Relaxed structures: Rb2CdO2

In Rb2CdO2, every Rb atom was replaced by K or Cs. Each began in the structure of Rb2CdO2, and the atoms and the lattice relaxed within its symmetry.

Rb2CdO2 (I4/mmm), relaxed in PBEsol (Quantum ESPRESSO):
{"group": "I4/mmm", "cell": {"a": 4.085, "c": 14.303}, "sites": [["Cd", "2a", 0, 0, 0], ["O", "4e", 0, 0, 0.1366], ["Rb", "4e", 0, 0, 0.3305]]}

Rb2CdO2 (I4/mmm), relaxed in mBEEF (VASP):
{"group": "I4/mmm", "cell": {"a": 4.201, "c": 14.491}, "sites": [["Cd", "2a", 0, 0, 0], ["O", "4e", 0, 0, 0.1358], ["Rb", "4e", 0, 0, 0.3308]]}

Rb2CdO2 (I4/mmm), relaxed in LDA (SIESTA):
{"group": "I4/mmm", "cell": {"a": 3.953, "c": 14.208}, "sites": [["Cd", "2a", 0, 0, 0], ["O", "4e", 0, 0, 0.1368], ["Rb", "4e", 0, 0, 0.3291]]}

K2CdO2 (I4/mmm), relaxed in PBEsol (Quantum ESPRESSO):
{"group": "I4/mmm", "cell": {"a": 3.853, "c": 14.012}, "sites": [["Cd", "2a", 0, 0, 0], ["K", "4e", 0, 0, 0.3281], ["O", "4e", 0, 0, 0.1395]]}

K2CdO2 (I4/mmm), relaxed in mBEEF (VASP):
{"group": "I4/mmm", "cell": {"a": 3.958, "c": 14.188}, "sites": [["Cd", "2a", 0, 0, 0], ["K", "4e", 0, 0, 0.3282], ["O", "4e", 0, 0, 0.1388]]}

K2CdO2 (I4/mmm), relaxed in LDA (SIESTA):
{"group": "I4/mmm", "cell": {"a": 3.74, "c": 13.887}, "sites": [["Cd", "2a", 0, 0, 0], ["K", "4e", 0, 0, 0.3268], ["O", "4e", 0, 0, 0.1401]]}

Cs2CdO2 (I4/mmm), relaxed in PBEsol (Quantum ESPRESSO):
{"group": "I4/mmm", "cell": {"a": 4.334, "c": 14.554}, "sites": [["Cd", "2a", 0, 0, 0], ["Cs", "4e", 0, 0, 0.3324], ["O", "4e", 0, 0, 0.1342]]}

Cs2CdO2 (I4/mmm), relaxed in mBEEF (VASP):
{"group": "I4/mmm", "cell": {"a": 4.517, "c": 14.745}, "sites": [["Cd", "2a", 0, 0, 0], ["Cs", "4e", 0, 0, 0.3339], ["O", "4e", 0, 0, 0.1334]]}

Cs2CdO2 (I4/mmm), relaxed in LDA (SIESTA):
{"group": "I4/mmm", "cell": {"a": 4.18, "c": 14.556}, "sites": [["Cd", "2a", 0, 0, 0], ["Cs", "4e", 0, 0, 0.3317], ["O", "4e", 0, 0, 0.1335]]}

Cs2CdO2 (I4/mmm), held on the lattice of Rb2CdO2, relaxed in HSE06 (VASP):
{"group": "I4/mmm", "cell": {"a": 4.154, "c": 14.523}, "sites": [["Cd", "2a", 0, 0, 0], ["Cs", "4e", 0, 0, 0.3317], ["O", "4e", 0, 0, 0.134]]}

Cs2CdO2 (I4/mmm), held on the lattice of Rb2CdO2, relaxed in PBEsol (Quantum ESPRESSO):
{"group": "I4/mmm", "cell": {"a": 4.085, "c": 14.302}, "sites": [["Cd", "2a", 0, 0, 0], ["Cs", "4e", 0, 0, 0.3315], ["O", "4e", 0, 0, 0.135]]}

Cs2CdO2 (I4/mmm), held on the lattice of Rb2CdO2, relaxed in mBEEF (VASP):
{"group": "I4/mmm", "cell": {"a": 4.201, "c": 14.493}, "sites": [["Cd", "2a", 0, 0, 0], ["Cs", "4e", 0, 0, 0.3335], ["O", "4e", 0, 0, 0.1341]]}

Cs2CdO2 (I4/mmm), held on the lattice of Rb2CdO2, relaxed in LDA (SIESTA):
{"group": "I4/mmm", "cell": {"a": 3.954, "c": 14.207}, "sites": [["Cd", "2a", 0, 0, 0], ["Cs", "4e", 0, 0, 0.3303], ["O", "4e", 0, 0, 0.1348]]}
